Relaxed structures: NbWCN

In NbWCN, every W atom was replaced by Ti, V or Mo. Each began in the structure of NbWCN, and the atoms and the lattice relaxed within its symmetry.

NbTiCN (P3m1), relaxed in r2SCAN (our DFT code):
{"group": "P3m1", "cell": {"a": 2.986, "c": 5.555}, "sites": [["C", "1b", "1/3", "2/3", 0.9935], ["N", "1b", "1/3", "2/3", 0.5062], ["Nb", "1c", "2/3", "1/3", 0.2481], ["Ti", "1c", "2/3", "1/3", 0.7522]]}

NbVCN (P3m1), relaxed in PBEsol (our DFT code):
{"group": "P3m1", "cell": {"a": 2.884, "c": 5.474}, "sites": [["C", "1b", "1/3", "2/3", 0.9835], ["N", "1b", "1/3", "2/3", 0.5142], ["Nb", "1c", "2/3", "1/3", 0.2502], ["V", "1c", "2/3", "1/3", 0.7522]]}

NbVCN (P3m1), relaxed in r2SCAN (our DFT code):
{"group": "P3m1", "cell": {"a": 2.906, "c": 5.5}, "sites": [["C", "1b", "1/3", "2/3", 0.9827], ["N", "1b", "1/3", "2/3", 0.5137], ["Nb", "1c", "2/3", "1/3", 0.2498], ["V", "1c", "2/3", "1/3", 0.7538]]}

NbMoCN (P3m1), relaxed in PBEsol (our DFT code):
{"group": "P3m1", "cell": {"a": 2.914, "c": 5.684}, "sites": [["C", "1b", "1/3", "2/3", 0.9879], ["Mo", "1c", "2/3", "1/3", 0.7513], ["N", "1b", "1/3", "2/3", 0.5101], ["Nb", "1c", "2/3", "1/3", 0.2507]]}

NbMoCN (P3m1), relaxed in r2SCAN (our DFT code):
{"group": "P3m1", "cell": {"a": 2.933, "c": 5.72}, "sites": [["C", "1b", "1/3", "2/3", 0.9869], ["Mo", "1c", "2/3", "1/3", 0.7519], ["N", "1b", "1/3", "2/3", 0.5108], ["Nb", "1c", "2/3", "1/3", 0.2503]]}

NbTiCN (P3m1), held on the lattice of NbWCN, relaxed in PBEsol (our DFT code):
{"group": "P3m1", "cell": {"a": 2.916, "c": 5.715}, "sites": [["C", "1b", "1/3", "2/3", 0.9941], ["N", "1b", "1/3", "2/3", 0.5054], ["Nb", "1c", "2/3", "1/3", 0.249], ["Ti", "1c", "2/3", "1/3", 0.7515]]}

NbTiCN (P3m1), held on the lattice of NbWCN, relaxed in PBE (GPAW):
{"group": "P3m1", "cell": {"a": 2.938, "c": 5.754}, "sites": [["C", "1b", "1/3", "2/3", 0.9951], ["N", "1b", "1/3", "2/3", 0.5041], ["Nb", "1c", "2/3", "1/3", 0.2488], ["Ti", "1c", "2/3", "1/3", 0.7521]]}

NbTiCN (P3m1), held on the lattice of NbWCN, relaxed in r2SCAN (our DFT code):
{"group": "P3m1", "cell": {"a": 2.932, "c": 5.748}, "sites": [["C", "1b", "1/3", "2/3", 0.992], ["N", "1b", "1/3", "2/3", 0.5071], ["Nb", "1c", "2/3", "1/3", 0.2484], ["Ti", "1c", "2/3", "1/3", 0.7525]]}
